Relaxed structures: LaAs2

Films of LaAs2 with (001) faces were cut to different thicknesses. Each has the bulk's composition, and bare surfaces. The in-plane lattice was held at the bulk's, and all atoms relaxed.

LaAs2 (P21/c), relaxed in HSE06 (our DFT code):
{"group": "P2_1/c", "cell": {"a": 4.229, "b": 6.96, "c": 10.688, "beta": 106.6}, "sites": [["As", "4e", 0.283, 0.1214, 0.9511], ["As", "4e", 0.465, 0.6509, 0.1695], ["La", "4e", 0.0881, 0.6852, 0.8603]]}

LaAs2 (P21/c), relaxed in LDA (CP2K):
{"group": "P2_1/c", "cell": {"a": 4.145, "b": 6.823, "c": 10.599, "beta": 106.94}, "sites": [["As", "4e", 0.2728, 0.1222, 0.9494], ["As", "4e", 0.4604, 0.6506, 0.1729], ["La", "4e", 0.0896, 0.6813, 0.8623]]}

The (001) surface of LaAs2 (P21/c), 5.1 Å film, relaxed in HSE06 (our DFT code):
6
Lattice="4.2288 0 0 0 6.9589 0 0 0 16.5488" pbc="T T F"
As 0.249 4.402 6.603
La 2.346 2.239 7.049
As 1.773 6.081 7.665
As 0.301 0.878 8.884
La 3.957 4.72 9.5
As 1.825 2.557 9.946

The (001) surface of LaAs2 (P21/c), 5.1 Å film, relaxed in PBEsol (our DFT code):
6
Lattice="4.1838 0 0 0 6.8302 0 0 0 16.5488" pbc="T T F"
As 0.213 4.289 6.593
La 2.328 2.176 7.049
As 1.768 5.948 7.629
As 0.284 0.882 8.92
La 3.908 4.654 9.5
As 1.839 2.541 9.956

The (001) surface of LaAs2 (P21/c), 5.1 Å film, relaxed in r2SCAN (our DFT code):
6
Lattice="4.259 0 0 0 6.9797 0 0 0 16.5488" pbc="T T F"
As 0.267 4.384 6.596
La 2.375 2.233 7.054
As 1.772 6.085 7.647
As 0.317 0.894 8.902
La 3.973 4.747 9.495
As 1.822 2.596 9.952

The (001) surface of LaAs2 (P21/c), 5.1 Å film, relaxed in LDA (CP2K):
6
Lattice="4.1447 0 0 0 6.8236 0 0 0 16.5488" pbc="T T F"
As 0.199 4.272 6.579
La 2.296 2.171 7.065
As 1.751 5.94 7.606
As 0.282 0.884 8.942
La 3.882 4.652 9.484
As 1.834 2.551 9.97

The (001) surface of LaAs2 (P21/c), 10.2 Å film, relaxed in HSE06 (our DFT code):
12
Lattice="4.2288 0 0 0 6.9589 0 0 0 21.6298" pbc="T T F"
As 0.262 4.421 6.619
La 2.403 2.325 7.061
As 1.87 6.053 7.591
As 0.346 0.811 8.729
La 4.003 4.815 9.674
As 1.718 2.452 9.997
As 1.932 5.932 11.633
La 3.876 1.336 11.956
As 3.304 4.29 12.9
As 1.78 2.574 14.039
La 1.247 5.804 14.569
As 3.388 0.941 15.011

The (001) surface of LaAs2 (P21/c), 10.2 Å film, relaxed in PBEsol (our DFT code):
12
Lattice="4.1838 0 0 0 6.8302 0 0 0 21.6298" pbc="T T F"
As 0.211 4.351 6.622
La 2.344 2.273 7.086
As 1.868 5.928 7.6
As 0.306 0.809 8.771
La 3.944 4.703 9.673
As 1.724 2.426 10.04
As 1.887 5.841 11.59
La 3.851 1.288 11.957
As 3.305 4.224 12.859
As 1.743 2.513 14.03
La 1.267 5.688 14.544
As 3.4 0.936 15.008

The (001) surface of LaAs2 (P21/c), 10.2 Å film, relaxed in r2SCAN (our DFT code):
12
Lattice="4.259 0 0 0 6.9797 0 0 0 21.6298" pbc="T T F"
As 0.285 4.416 6.614
La 2.437 2.329 7.052
As 1.879 6.063 7.568
As 0.365 0.825 8.719
La 4.036 4.839 9.667
As 1.726 2.468 9.999
As 1.95 5.958 11.631
La 3.899 1.349 11.962
As 3.311 4.315 12.911
As 1.798 2.573 14.062
La 1.239 5.819 14.578
As 3.391 0.926 15.015

The (001) surface of LaAs2 (P21/c), 10.2 Å film, relaxed in LDA (CP2K):
12
Lattice="4.1447 0 0 0 6.8236 0 0 0 21.6298" pbc="T T F"
As 0.195 4.35 6.632
La 2.306 2.269 7.094
As 1.858 5.925 7.611
As 0.291 0.801 8.773
La 3.907 4.699 9.681
As 1.71 2.426 10.034
As 1.867 5.838 11.596
La 3.816 1.287 11.949
As 3.286 4.213 12.857
As 1.719 2.513 14.018
La 1.272 5.681 14.535
As 3.383 0.938 14.997

The (001) surface of LaAs2 (P21/c), 15.2 Å film, relaxed in HSE06 (our DFT code):
18
Lattice="4.2288 0 0 0 6.9589 0 0 0 26.7109" pbc="T T F"
As 0.287 4.371 6.605
La 2.429 2.279 7.036
As 1.894 6.008 7.571
As 0.371 0.764 8.708
La 4.02 4.776 9.662
As 1.744 2.399 9.979
As 1.945 5.915 11.624
La 3.919 1.283 11.936
As 3.383 4.325 12.853
As 1.843 2.634 13.858
La 1.307 5.676 14.775
As 3.281 1.044 15.087
As 3.482 4.56 16.732
La 1.206 2.183 17.048
As 0.626 6.195 18.003
As 3.332 0.951 19.139
La 2.796 4.68 19.675
As 0.71 2.588 20.106

The (001) surface of LaAs2 (P21/c), 15.2 Å film, relaxed in PBEsol (our DFT code):
18
Lattice="4.1838 0 0 0 6.8302 0 0 0 26.7109" pbc="T T F"
As 0.211 4.282 6.623
La 2.344 2.206 7.083
As 1.864 5.865 7.598
As 0.305 0.742 8.774
La 3.938 4.642 9.675
As 1.723 2.355 10.044
As 1.88 5.802 11.591
La 3.866 1.227 11.97
As 3.371 4.255 12.839
As 1.799 2.576 13.871
La 1.304 5.604 14.741
As 3.291 1.028 15.12
As 3.447 4.475 16.667
La 1.233 2.188 17.036
As 0.681 6.088 17.937
As 3.306 0.966 19.113
La 2.826 4.624 19.628
As 0.775 2.549 20.088

The (001) surface of LaAs2 (P21/c), 15.2 Å film, relaxed in r2SCAN (our DFT code):
18
Lattice="4.259 0 0 0 6.9797 0 0 0 26.7109" pbc="T T F"
As 0.313 4.364 6.59
La 2.466 2.28 7.018
As 1.905 6.015 7.539
As 0.393 0.775 8.688
La 4.056 4.796 9.647
As 1.755 2.411 9.972
As 1.968 5.938 11.615
La 3.949 1.29 11.932
As 3.396 4.347 12.85
As 1.867 2.632 13.861
La 1.314 5.689 14.779
As 3.295 1.041 15.096
As 3.508 4.569 16.739
La 1.207 2.184 17.064
As 0.611 6.204 18.023
As 3.358 0.965 19.172
La 2.797 4.699 19.693
As 0.691 2.616 20.121

The (001) surface of LaAs2 (P21/c), 15.2 Å film, relaxed in LDA (CP2K):
18
Lattice="4.1447 0 0 0 6.8236 0 0 0 26.7109" pbc="T T F"
As 0.195 4.281 6.643
La 2.307 2.203 7.095
As 1.855 5.863 7.616
As 0.29 0.734 8.78
La 3.898 4.641 9.692
As 1.708 2.357 10.04
As 1.858 5.8 11.609
La 3.828 1.232 11.965
As 3.348 4.248 12.846
As 1.774 2.575 13.865
La 1.294 5.592 14.746
As 3.264 1.024 15.102
As 3.414 4.467 16.671
La 1.224 2.183 17.018
As 0.687 6.089 17.93
As 3.267 0.96 19.094
La 2.815 4.62 19.616
As 0.782 2.543 20.068

The (001) surface of LaAs2 (P21/c), 20.3 Å film, relaxed in HSE06 (our DFT code):
24
Lattice="4.2288 0 0 0 6.9589 0 0 0 31.7919" pbc="T T F"
As 0.313 4.394 6.584
La 2.455 2.302 7.017
As 1.92 6.031 7.551
As 0.397 0.787 8.688
La 4.045 4.799 9.643
As 1.768 2.422 9.961
As 1.97 5.939 11.604
La 3.944 1.305 11.914
As 3.407 4.348 12.833
As 1.868 2.659 13.837
La 1.323 5.693 14.764
As 3.304 1.074 15.072
As 3.497 4.554 16.72
La 1.25 2.214 17.028
As 0.704 6.138 17.955
As 3.394 0.869 18.959
La 2.858 4.785 19.878
As 0.603 2.459 20.188
As 0.805 5.901 21.831
La 2.757 1.32 22.149
As 2.175 4.266 23.104
As 0.653 2.551 24.241
La 0.117 5.782 24.775
As 2.259 0.914 25.208

The (001) surface of LaAs2 (P21/c), 20.3 Å film, relaxed in PBEsol (our DFT code):
24
Lattice="4.1838 0 0 0 6.8302 0 0 0 31.7919" pbc="T T F"
As 0.212 4.314 6.622
La 2.344 2.238 7.083
As 1.865 5.896 7.597
As 0.305 0.774 8.774
La 3.938 4.675 9.674
As 1.722 2.387 10.045
As 1.881 5.836 11.588
La 3.865 1.26 11.971
As 3.369 4.288 12.838
As 1.799 2.611 13.876
La 1.297 5.634 14.744
As 3.288 1.067 15.127
As 3.441 4.482 16.665
La 1.248 2.219 17.048
As 0.746 6.026 17.916
As 3.36 0.873 18.954
La 2.864 4.675 19.821
As 0.665 2.421 20.204
As 0.823 5.802 21.747
La 2.791 1.26 22.118
As 2.24 4.189 23.018
As 0.68 2.481 24.195
La 0.201 5.653 24.709
As 2.334 0.899 25.17

The (001) surface of LaAs2 (P21/c), 20.3 Å film, relaxed in r2SCAN (our DFT code):
24
Lattice="4.259 0 0 0 6.9797 0 0 0 31.7919" pbc="T T F"
As 0.34 4.39 6.561
La 2.494 2.306 6.988
As 1.932 6.041 7.51
As 0.42 0.801 8.657
La 4.083 4.821 9.618
As 1.782 2.436 9.941
As 1.996 5.963 11.586
La 3.976 1.314 11.9
As 3.423 4.372 12.821
As 1.895 2.657 13.83
La 1.333 5.706 14.758
As 3.323 1.071 15.07
As 3.527 4.561 16.722
La 1.258 2.217 17.034
As 0.696 6.147 17.962
As 3.428 0.882 18.97
La 2.874 4.804 19.891
As 0.595 2.473 20.206
As 0.809 5.925 21.851
La 2.767 1.331 22.174
As 2.171 4.291 23.134
As 0.659 2.551 24.282
La 0.098 5.796 24.804
As 2.251 0.9 25.231

The (001) surface of LaAs2 (P21/c), 20.3 Å film, relaxed in LDA (CP2K):
24
Lattice="4.1447 0 0 0 6.8236 0 0 0 31.7919" pbc="T T F"
As 0.197 4.312 6.647
La 2.309 2.235 7.101
As 1.857 5.895 7.621
As 0.292 0.766 8.786
La 3.9 4.673 9.697
As 1.709 2.388 10.046
As 1.86 5.833 11.613
La 3.829 1.264 11.97
As 3.348 4.281 12.851
As 1.775 2.612 13.873
La 1.286 5.62 14.757
As 3.261 1.062 15.112
As 3.406 4.473 16.68
La 1.236 2.208 17.034
As 0.747 6.024 17.919
As 3.319 0.869 18.941
La 2.838 4.676 19.822
As 0.662 2.421 20.179
As 0.813 5.8 21.746
La 2.767 1.262 22.094
As 2.23 4.178 23.006
As 0.664 2.483 24.171
La 0.213 5.647 24.691
As 2.325 0.901 25.145
